Relaxed structures: TiTaSi2

Biaxial strain was applied to TiTaSi2 in the (010) plane. Positive strain is tensile. Indices refer to the conventional cell of the ordered crystal (Amm2). On the hexagonal axes of the simpler crystal in which Ti and Ta aren't told apart, (010) is of the type {11-20}. The atoms and the rest of the lattice relaxed, so that the only stress is the imposed one.

TiTaSi2 (P-6m2), -1.2% biaxial strain in the (010) plane, relaxed in PBEsol (VASP):
{"group": "Amm2", "cell": {"a": 8.166, "b": 2.976, "c": 4.962}, "sites": [["Si", "4c", 0.2456, 0, 0.6308], ["Ta", "2b", 0.5, 0, 0.9703], ["Ti", "2a", 0, 0, 0.9712]]}

TiTaSi2 (P-6m2), -2.4% biaxial strain in the (010) plane, relaxed in PBEsol (VASP):
{"group": "Amm2", "cell": {"a": 8.067, "b": 3.058, "c": 4.902}, "sites": [["Si", "4c", 0.2457, 0, 0.6259], ["Ta", "2b", 0.5, 0, 0.9744], ["Ti", "2a", 0, 0, 0.9769]]}

TiTaSi2 (P-6m2), -3.6% biaxial strain in the (010) plane, relaxed in PBEsol (VASP):
{"group": "Amm2", "cell": {"a": 7.968, "b": 3.134, "c": 4.842}, "sites": [["Si", "4c", 0.2455, 0, 0.6196], ["Ta", "2b", 0.5, 0, 0.9799], ["Ti", "2a", 0, 0, 0.984]]}

TiTaSi2 (P-6m2), -3.6% biaxial strain in the (010) plane, other dimensions held, relaxed in PBEsol (VASP):
{"group": "Amm2", "cell": {"a": 7.968, "b": 2.914, "c": 4.842}, "sites": [["Si", "4c", 0.2443, 0, 0.6298], ["Ta", "2b", 0.5, 0, 0.9712], ["Ti", "2a", 0, 0, 0.9723]]}
